Magnetic moments of CaVPbO5 (C2/m)

The starting structure is that of CrPb2O5 (C2/m), with Cr replaced by V, and the Pb on one of its sites replaced by Ca.

Method
VASP relaxed the atoms and the lattice in PBE+U, with PBE PAW potentials (O, Ca_pv, V_pv, Pb_d), a 520 eV cutoff, Gaussian smearing of 0.05 eV, U = 3.25 eV on V d and 5×5×4 k-points along the computed cell's own vectors. r2SCAN was run once at that geometry, with no U, from the same starting spins. The spins are collinear and spin–orbit coupling is left out, so no moment has an orbital part. An atom's moment is the part within a sphere round it, so the atoms' moments needn't add up to the cell's.

Computing times, on virtual CPUs of a shared Intel Xeon server
Method | k-points | Work | Runs | Total CPU time
PBE+U (VASP) | 5×5×4 | 1 cell of 16 atoms, relaxed | 3 | 63 min
r2SCAN (VASP) | 5×5×4 | 1 cell of 16 atoms, fixed geometry | 1 | 46 min
A total includes any relaxation, mostly from another method's geometry, and further runs for band edges, spin states, other properties or references, whose cells and meshes can differ.

A machine-learned potential finds that the relaxed structure, once disturbed, distorts and gains about 19 meV per atom or more. The PBE+U formation energy is against the pure elements, each relaxed by the same method but with no U on V. It includes the fitted corrections of Wang et al. (2021) that the Materials Project uses: −0.687 eV for each O and −1.700 eV for each V. In a test on known compounds, such values lay typically 0.05 eV per atom from measured enthalpies, and over 0.18 in one case of ten. It doesn't show whether the crystal is stable against other compounds.

Results
Property | Method and value
Net spin moment of the 16-atom cell | PBE+U gives 0.00 μB, r2SCAN gives 0.00 μB
Formation energy | PBE+U gives −2.376 eV/atom
Volume | PBE+U gives 14.32 Å³ per atom

In PBE+U the state given has no atom with a moment of 0.1 μB or more, and a gap at the computed k-points. Its spins started with sizes of 3 μB on V. The crystal was first relaxed from a start with parallel spins, and one other pattern of signs was then tried at that geometry. That ended with much the same moments as the first. An order that wasn't tried may lie lower. The relaxation kept the symmetry of the atoms and their starting spins. Any distortions of under 0.02 Å were then averaged out.

Structure
The crystal is monoclinic (C2/m). Its 16-atom cell in JSON:
{"lattice_angstrom": [[6.2385, -2.8515, 0.314], [6.2385, 2.8515, 0.314], [-2.362, 0.0, 6.321]], "species": ["O", "O", "O", "O", "O", "O", "O", "O", "O", "O", "Ca", "Ca", "V", "V", "Pb", "Pb"], "fractional": [[0.7388, 0.2612, 0.5], [0.2612, 0.7388, 0.5], [0.9273, 0.4146, 0.2926], [0.5854, 0.0727, 0.7074], [0.0727, 0.5854, 0.7074], [0.4146, 0.9273, 0.2926], [0.0891, 0.0891, 0.8941], [0.9109, 0.9109, 0.1059], [0.6825, 0.6825, 0.8828], [0.3175, 0.3175, 0.1172], [0.8427, 0.8427, 0.3988], [0.1573, 0.1573, 0.6012], [0.8164, 0.8164, 0.8628], [0.1836, 0.1836, 0.1372], [0.4878, 0.4878, 0.7505], [0.5122, 0.5122, 0.2495]]}

Spin moments in μB, in the same order of atoms:
PBE+U: 0.00 0.00 0.00 0.00 0.00 0.00 0.00 0.00 0.00 0.00 0.00 0.00 0.00 0.00 0.00 0.00
r2SCAN: 0.00 0.00 0.00 0.00 0.00 0.00 0.00 0.00 0.00 0.00 0.00 0.00 0.00 0.00 0.00 0.00